Relaxed structures: Pd6NiAl2

The outermost plane of Al on both faces of a (001) film of Pd6NiAl2 was replaced by Mg, Ga or In. The film has 18 atoms in its cell. They relaxed, at the in-plane lattice that an earlier step gave it.

A (001) film of Pd6NiAl2, about 12 Å thick ({110} on the underlying tetragonal axes), relaxed in PBEsol:
18
Lattice="3.9826 0 0 -1.9913 5.1671 0 0 0 23.0891" pbc="T T F"
Pd 1.991 1.554 6.541
Pd 0 3.613 6.541
Al 0 0 6.623
Ni 1.991 0 8.536
Pd 0 1.647 8.531
Pd 1.991 3.52 8.531
Al 0 0 10.425
Pd 1.991 1.572 10.568
Pd 0 3.595 10.568
Pd 0 1.572 12.522
Pd 1.991 3.595 12.522
Al 1.991 0 12.664
Ni 0 0 14.553
Pd 1.991 1.647 14.559
Pd 0 3.52 14.559
Al 1.991 0 16.466
Pd 0 1.554 16.548
Pd 1.991 3.613 16.548

A (001) film of Pd6NiAl2, about 12 Å thick ({110} on the underlying tetragonal axes), relaxed in r2SCAN:
18
Lattice="3.9826 0 0 -1.9913 5.1671 0 0 0 23.0891" pbc="T T F"
Pd 1.991 1.538 6.462
Pd 0 3.629 6.462
Al 0 0 6.583
Ni 1.991 0 8.493
Pd 0 1.641 8.493
Pd 1.991 3.526 8.493
Al 0 0 10.411
Pd 1.991 1.558 10.557
Pd 0 3.609 10.557
Pd 0 1.558 12.533
Pd 1.991 3.609 12.533
Al 1.991 0 12.678
Ni 0 0 14.597
Pd 1.991 1.641 14.597
Pd 0 3.526 14.597
Al 1.991 0 16.506
Pd 0 1.538 16.627
Pd 1.991 3.629 16.627

A (001) film of Pd6NiAl2, about 12 Å thick ({110} on the underlying tetragonal axes), with Mg for the outermost Al, spin-polarized, relaxed in PBEsol:
18
Lattice="3.9826 0 0 -1.9913 5.1671 0 0 0 23.0075" pbc="T T F"
Mg 0 0 6.235
Pd 1.991 1.666 6.575
Pd 0 3.501 6.575
Ni 1.991 0 8.462
Pd 0 1.601 8.511
Pd 1.991 3.566 8.511
Al 0 0 10.405
Pd 1.991 1.573 10.522
Pd 0 3.594 10.522
Pd 0 1.573 12.485
Pd 1.991 3.594 12.485
Al 1.991 0 12.602
Ni 0 0 14.545
Pd 1.991 1.601 14.497
Pd 0 3.566 14.497
Pd 0 1.666 16.433
Pd 1.991 3.501 16.433
Mg 1.991 0 16.772

A (001) film of Pd6NiAl2, about 12 Å thick ({110} on the underlying tetragonal axes), with Mg for the outermost Al, spin-polarized, relaxed in r2SCAN (doubtful):
18
Lattice="3.9826 0 0 -1.9913 5.1671 0 0 0 23.0075" pbc="T T F"
Mg 0 0 6.17
Pd 1.991 1.644 6.494
Pd 0 3.523 6.494
Ni 1.991 0 8.401
Pd 0 1.599 8.47
Pd 1.991 3.568 8.47
Al 0 0 10.388
Pd 1.991 1.553 10.508
Pd 0 3.615 10.508
Pd 0 1.553 12.499
Pd 1.991 3.615 12.499
Al 1.991 0 12.619
Pd 1.991 1.599 14.538
Pd 0 3.568 14.538
Ni 0 0 14.607
Pd 0 1.644 16.514
Pd 1.991 3.523 16.514
Mg 1.991 0 16.838

A (001) film of Pd6NiAl2, about 12 Å thick ({110} on the underlying tetragonal axes), with Ga for the outermost Al, relaxed in PBEsol:
18
Lattice="3.9826 0 0 -1.9913 5.1671 0 0 0 23.0075" pbc="T T F"
Ga 0 0 6.499
Pd 1.991 1.562 6.52
Pd 0 3.605 6.52
Ni 1.991 0 8.506
Pd 0 1.637 8.491
Pd 1.991 3.53 8.491
Al 0 0 10.392
Pd 1.991 1.576 10.525
Pd 0 3.592 10.525
Pd 0 1.576 12.483
Pd 1.991 3.592 12.483
Al 1.991 0 12.616
Ni 0 0 14.501
Pd 1.991 1.637 14.516
Pd 0 3.53 14.516
Ga 1.991 0 16.508
Pd 0 1.562 16.488
Pd 1.991 3.605 16.488

A (001) film of Pd6NiAl2, about 12 Å thick ({110} on the underlying tetragonal axes), with Ga for the outermost Al, relaxed in r2SCAN:
18
Lattice="3.9826 0 0 -1.9913 5.1671 0 0 0 23.0075" pbc="T T F"
Ga 0 0 6.447
Pd 1.991 1.55 6.444
Pd 0 3.617 6.444
Ni 1.991 0 8.463
Pd 0 1.629 8.454
Pd 1.991 3.538 8.454
Al 0 0 10.379
Pd 1.991 1.561 10.514
Pd 0 3.606 10.514
Pd 0 1.561 12.494
Pd 1.991 3.606 12.494
Al 1.991 0 12.629
Ni 0 0 14.544
Pd 1.991 1.629 14.554
Pd 0 3.538 14.554
Ga 1.991 0 16.561
Pd 0 1.55 16.564
Pd 1.991 3.617 16.564

A (001) film of Pd6NiAl2, about 12 Å thick ({110} on the underlying tetragonal axes), with In for the outermost Al, relaxed in PBEsol:
18
Lattice="3.9826 0 0 -1.9913 5.1671 0 0 0 23.0075" pbc="T T F"
In 0 0 6.182
Pd 1.991 1.674 6.538
Pd 0 3.493 6.538
Ni 1.991 0 8.47
Pd 0 1.617 8.514
Pd 1.991 3.55 8.514
Al 0 0 10.408
Pd 1.991 1.571 10.52
Pd 0 3.596 10.52
Pd 0 1.571 12.488
Pd 1.991 3.596 12.488
Al 1.991 0 12.6
Ni 0 0 14.538
Pd 1.991 1.617 14.494
Pd 0 3.55 14.494
Pd 0 1.674 16.469
Pd 1.991 3.493 16.469
In 1.991 0 16.826

A (001) film of Pd6NiAl2, about 12 Å thick ({110} on the underlying tetragonal axes), with In for the outermost Al, relaxed in r2SCAN:
18
Lattice="3.9826 0 0 -1.9913 5.1671 0 0 0 23.0075" pbc="T T F"
In 0 0 6.106
Pd 1.991 1.667 6.467
Pd 0 3.5 6.467
Ni 1.991 0 8.43
Pd 0 1.609 8.476
Pd 1.991 3.558 8.476
Al 0 0 10.395
Pd 1.991 1.557 10.509
Pd 0 3.61 10.509
Pd 0 1.557 12.499
Pd 1.991 3.61 12.499
Al 1.991 0 12.612
Pd 1.991 1.609 14.532
Pd 0 3.558 14.532
Ni 0 0 14.578
Pd 0 1.667 16.54
Pd 1.991 3.5 16.54
In 1.991 0 16.902
